Relaxed structures: Ti2VO6

In Ti2VO6, one V atom in 4 was replaced by Cr, Pd or In. All runs used one cell of 36 atoms, in which the atoms and the lattice relaxed.

Ti2VO6 (C222), spin-polarized, relaxed in r2SCAN:
{"group": "C222", "cell": {"a": 5.644, "b": 9.88, "c": 6.241}, "sites": [["O", "4h", 0, 0.2073, 0.5], ["O", "8l", 0.1737, 0.3928, 0.8375], ["Ti", "4k", 0.25, 0.25, 0.6683], ["V", "2b", 0, 0.5, 0]]}

Ti2VO6 (C222), spin-polarized, relaxed in PBEsol:
{"group": "C222", "cell": {"a": 5.696, "b": 9.749, "c": 6.23}, "sites": [["O", "4h", 0, 0.2098, 0.5], ["O", "8l", 0.1747, 0.395, 0.838], ["Ti", "4k", 0.25, 0.25, 0.667], ["V", "2b", 0, 0.5, 0]]}

Ti2VO6 (C222), spin-polarized, relaxed in HSE06:
{"group": "C222", "cell": {"a": 5.608, "b": 9.872, "c": 6.249}, "sites": [["O", "4h", 0, 0.2078, 0.5], ["O", "8l", 0.1711, 0.3919, 0.8354], ["Ti", "4k", 0.25, 0.25, 0.6684], ["V", "2b", 0, 0.5, 0]]}

Ti2VO6 (C222), spin-polarized, relaxed in HISS:
{"group": "C222", "cell": {"a": 5.59, "b": 9.849, "c": 6.228}, "sites": [["O", "4h", 0, 0.2084, 0.5], ["O", "8l", 0.1705, 0.3916, 0.8351], ["Ti", "4k", 0.25, 0.25, 0.6684], ["V", "2b", 0, 0.5, 0]]}

Cr substituting for V in Ti2VO6 (C222), 1 in 4, spin-polarized, relaxed in r2SCAN:
{"group": "C222", "cell": {"a": 11.3, "b": 12.49, "c": 9.807}, "sites": [["Cr", "2d", 0, 0, 0.5], ["O", "4k", 0.25, 0.25, 0.2962], ["O", "4k", 0.25, 0.25, 0.7047], ["O", "8l", 0.0004, 0.249, 0.2114], ["O", "8l", 0.089, 0.4212, 0.6078], ["O", "8l", 0.0897, 0.0807, 0.3977], ["O", "8l", 0.164, 0.415, 0.8957], ["O", "8l", 0.1649, 0.0819, 0.1087], ["Ti", "8l", 0.1253, 0.3334, 0.7494], ["Ti", "8l", 0.1257, 0.1651, 0.2536], ["V", "2c", 0, 0.5, 0.5], ["V", "4e", 0.2498, 0.5, 0]]}

Cr substituting for V in Ti2VO6 (C222), 1 in 4, spin-polarized, relaxed in PBEsol:
{"group": "C222", "cell": {"a": 11.382, "b": 12.465, "c": 9.71}, "sites": [["Cr", "2d", 0, 0, 0.5], ["O", "4k", 0.25, 0.25, 0.2923], ["O", "4k", 0.25, 0.25, 0.7097], ["O", "8l", 0.0004, 0.2503, 0.2101], ["O", "8l", 0.0877, 0.083, 0.3978], ["O", "8l", 0.0877, 0.4196, 0.6054], ["O", "8l", 0.1625, 0.0805, 0.1058], ["O", "8l", 0.1629, 0.4183, 0.8965], ["Ti", "8l", 0.1249, 0.1662, 0.2524], ["Ti", "8l", 0.125, 0.3333, 0.7503], ["V", "2c", 0, 0.5, 0.5], ["V", "4e", 0.2491, 0, 0]]}

Cr substituting for V in Ti2VO6 (C222), 1 in 4, spin-polarized, relaxed in HSE06:
{"group": "C222", "cell": {"a": 11.248, "b": 12.457, "c": 9.822}, "sites": [["Cr", "2d", 0, 0, 0.5], ["O", "4k", 0.25, 0.25, 0.2944], ["O", "4k", 0.25, 0.25, 0.7071], ["O", "8l", 0.0003, 0.2466, 0.2109], ["O", "8l", 0.0859, 0.4184, 0.6092], ["O", "8l", 0.0895, 0.0807, 0.3974], ["O", "8l", 0.1623, 0.4148, 0.8948], ["O", "8l", 0.1668, 0.0805, 0.111], ["Ti", "8l", 0.1243, 0.3327, 0.7502], ["Ti", "8l", 0.1262, 0.1641, 0.2536], ["V", "2c", 0, 0.5, 0.5], ["V", "4e", 0.248, 0.5, 0]]}

Cr substituting for V in Ti2VO6 (C222), 1 in 4, spin-polarized, relaxed in HISS:
{"group": "C222", "cell": {"a": 11.206, "b": 12.419, "c": 9.802}, "sites": [["Cr", "2d", 0, 0, 0.5], ["O", "4k", 0.25, 0.25, 0.2944], ["O", "4k", 0.25, 0.25, 0.7084], ["O", "8l", 0.0005, 0.2465, 0.2116], ["O", "8l", 0.0851, 0.4176, 0.6092], ["O", "8l", 0.0891, 0.0807, 0.3971], ["O", "8l", 0.1621, 0.415, 0.894], ["O", "8l", 0.1678, 0.0805, 0.1118], ["Ti", "8l", 0.124, 0.3326, 0.7502], ["Ti", "8l", 0.1265, 0.1639, 0.2537], ["V", "2c", 0, 0.5, 0.5], ["V", "4e", 0.2475, 0.5, 0]]}

Pd substituting for V in Ti2VO6 (C222), 1 in 4, spin-polarized, relaxed in r2SCAN:
{"group": "C222", "cell": {"a": 11.173, "b": 11.508, "c": 10.08}, "sites": [["O", "4k", 0.25, 0.25, 0.2632], ["O", "4k", 0.25, 0.25, 0.6722], ["O", "8l", 0.0181, 0.1228, 0.6382], ["O", "8l", 0.0842, 0.3819, 0.1004], ["O", "8l", 0.085, 0.4115, 0.3945], ["O", "8l", 0.0889, 0.2087, 0.9039], ["O", "8l", 0.2202, 0.0078, 0.7687], ["Pd", "2d", 0, 0, 0.5], ["Ti", "8l", 0.1409, 0.1458, 0.7372], ["Ti", "8l", 0.1796, 0.3894, 0.2514], ["V", "2c", 0, 0.5, 0.5], ["V", "4g", 0, 0.2935, 0]]}

Pd substituting for V in Ti2VO6 (C222), 1 in 4, spin-polarized, relaxed in PBEsol:
{"group": "C222", "cell": {"a": 11.284, "b": 11.475, "c": 10.058}, "sites": [["O", "4k", 0.25, 0.25, 0.2666], ["O", "4k", 0.25, 0.25, 0.6755], ["O", "8l", 0.0215, 0.1213, 0.6372], ["O", "8l", 0.0835, 0.3787, 0.1023], ["O", "8l", 0.0868, 0.4142, 0.3973], ["O", "8l", 0.0883, 0.2053, 0.9039], ["O", "8l", 0.2216, 0.0064, 0.77], ["Pd", "2d", 0, 0, 0.5], ["Ti", "8l", 0.1423, 0.1443, 0.7383], ["Ti", "8l", 0.1788, 0.3887, 0.2512], ["V", "2c", 0, 0.5, 0.5], ["V", "4g", 0, 0.2905, 0]]}

Pd substituting for V in Ti2VO6 (C222), 1 in 4, spin-polarized, relaxed in HSE06:
{"group": "C222", "cell": {"a": 11.302, "b": 11.466, "c": 10.116}, "sites": [["O", "4k", 0.25, 0.25, 0.2685], ["O", "4k", 0.25, 0.25, 0.6815], ["O", "8l", 0.0251, 0.1212, 0.639], ["O", "8l", 0.0834, 0.374, 0.1004], ["O", "8l", 0.0856, 0.4143, 0.3915], ["O", "8l", 0.0873, 0.2026, 0.9061], ["O", "8l", 0.2233, 0.0052, 0.7709], ["Pd", "2d", 0, 0, 0.5], ["Ti", "8l", 0.1432, 0.1426, 0.7401], ["Ti", "8l", 0.1776, 0.3876, 0.2509], ["V", "2c", 0, 0.5, 0.5], ["V", "4g", 0, 0.2873, 0]]}

Pd substituting for V in Ti2VO6 (C222), 1 in 4, spin-polarized, relaxed in HISS:
{"group": "C222", "cell": {"a": 11.275, "b": 11.419, "c": 10.089}, "sites": [["O", "4k", 0.25, 0.25, 0.2668], ["O", "4k", 0.25, 0.25, 0.6827], ["O", "8l", 0.0257, 0.1213, 0.6397], ["O", "8l", 0.0831, 0.3745, 0.1006], ["O", "8l", 0.087, 0.2039, 0.9065], ["O", "8l", 0.0871, 0.416, 0.391], ["O", "8l", 0.2225, 0.0052, 0.772], ["Pd", "2d", 0, 0, 0.5], ["Ti", "8l", 0.1427, 0.143, 0.7407], ["Ti", "8l", 0.1782, 0.3881, 0.2503], ["V", "2c", 0, 0.5, 0.5], ["V", "4g", 0, 0.2884, 0]]}

In substituting for V in Ti2VO6 (C222), 1 in 4, spin-polarized, relaxed in r2SCAN:
{"group": "C222", "cell": {"a": 11.419, "b": 12.572, "c": 9.941}, "sites": [["In", "2d", 0, 0, 0.5], ["O", "4k", 0.25, 0.25, 0.2628], ["O", "4k", 0.25, 0.25, 0.7119], ["O", "8l", 0.0048, 0.2607, 0.8001], ["O", "8l", 0.0901, 0.4174, 0.6082], ["O", "8l", 0.0929, 0.0938, 0.3743], ["O", "8l", 0.1495, 0.0864, 0.0849], ["O", "8l", 0.1758, 0.4309, 0.8892], ["Ti", "8l", 0.1188, 0.1734, 0.2351], ["Ti", "8l", 0.1294, 0.339, 0.7491], ["V", "2c", 0, 0.5, 0.5], ["V", "4e", 0.238, 0, 0]]}

In substituting for V in Ti2VO6 (C222), 1 in 4, spin-polarized, relaxed in PBEsol:
{"group": "C222", "cell": {"a": 11.406, "b": 12.547, "c": 9.907}, "sites": [["In", "2d", 0, 0, 0.5], ["O", "4k", 0.25, 0.25, 0.2647], ["O", "4k", 0.25, 0.25, 0.7107], ["O", "8l", 0.0053, 0.2623, 0.7977], ["O", "8l", 0.0885, 0.4205, 0.604], ["O", "8l", 0.0937, 0.0937, 0.3745], ["O", "8l", 0.1502, 0.0876, 0.0855], ["O", "8l", 0.175, 0.4296, 0.8868], ["Ti", "8l", 0.1191, 0.1736, 0.2348], ["Ti", "8l", 0.13, 0.3395, 0.7485], ["V", "2c", 0, 0.5, 0.5], ["V", "4e", 0.2388, 0, 0]]}

In substituting for V in Ti2VO6 (C222), 1 in 4, spin-polarized, relaxed in HSE06:
{"group": "C222", "cell": {"a": 11.416, "b": 12.559, "c": 9.953}, "sites": [["In", "2d", 0, 0, 0.5], ["O", "4k", 0.25, 0.25, 0.2642], ["O", "4k", 0.25, 0.25, 0.7168], ["O", "8l", 0.0035, 0.2571, 0.7991], ["O", "8l", 0.0909, 0.4145, 0.6126], ["O", "8l", 0.0937, 0.093, 0.3747], ["O", "8l", 0.1554, 0.0831, 0.0886], ["O", "8l", 0.1723, 0.4282, 0.8941], ["Ti", "8l", 0.1205, 0.1719, 0.2368], ["Ti", "8l", 0.1277, 0.3372, 0.7507], ["V", "2c", 0, 0.5, 0.5], ["V", "4e", 0.2425, 0, 0]]}

In substituting for V in Ti2VO6 (C222), 1 in 4, spin-polarized, relaxed in HISS:
{"group": "C222", "cell": {"a": 11.382, "b": 12.521, "c": 9.923}, "sites": [["In", "2d", 0, 0, 0.5], ["O", "4k", 0.25, 0.25, 0.2643], ["O", "4k", 0.25, 0.25, 0.7187], ["O", "8l", 0.0032, 0.2564, 0.7992], ["O", "8l", 0.0909, 0.4139, 0.6139], ["O", "8l", 0.0929, 0.093, 0.3749], ["O", "8l", 0.1567, 0.0822, 0.0897], ["O", "8l", 0.1718, 0.4275, 0.8953], ["Ti", "8l", 0.1208, 0.1715, 0.2374], ["Ti", "8l", 0.1273, 0.3367, 0.7514], ["V", "2c", 0, 0.5, 0.5], ["V", "4e", 0.2433, 0, 0]]}
